TiTaC (Imma)

The starting structure is that of Ti2C (Fd-3m), with half of the Ti replaced by Ta in one ordered arrangement.

How was it computed?
PBEsol: plane-wave DFT, gave the structure
PET-OMAD-S: machine-learned potential, relaxed for itself
r2SCAN: meta-GGA DFT, at the PBEsol geometry

Computing times, on virtual CPUs of a shared Intel Xeon (Granite Rapids) server
Method | k-points | One run
PBEsol | 7×7×7 | 1.7 min on 1 CPU
r2SCAN | 7×7×7 | 81 s on 1 CPU
PET-OMAD-S | n/a | under 1 s on 1 CPU
One run is the wall time to compute the 12-atom cell from scratch, at fixed geometry with those k-points, plus any analysis of its bands, orbitals and charges, which differs between methods.

The density of states is a broadened average over interpolated bands, and can be 20% or more from the value at the Fermi level itself. The formation energy's elemental references include diamond-cubic C.

What does the calculation predict?
Property | PBEsol | PET-OMAD-S | r2SCAN
Formation energy (eV/atom) | −0.633 | −0.666 | n/a
Volume per atom (Å³) | 13.18 | 13.35 | n/a
Bulk modulus (GPa) | 199 | 178 | n/a
Density of states within 0.4 eV of E_F (states/eV per atom) | 0.63 | n/a | 0.57
Shear modulus (GPa) | 48 | 56 | n/a

It has no band gap in PBEsol, and the states at the Fermi level are mainly Ti d and Ta d.

What is known of its stability?
At 0 K, PET-OMAD-S finds no imaginary vibration at the zone centre.

Where are the atoms?
Orthorhombic, Imma (No. 74), with a = 6.164 Å, b = 6.197 Å, c = 8.283 Å
C 4d (1/4, 1/4, 3/4), 4a (0, 0, 0)
Ti 8h (0, 0.013, 0.746)
Ta 8i (0.244, 1/4, 0.005)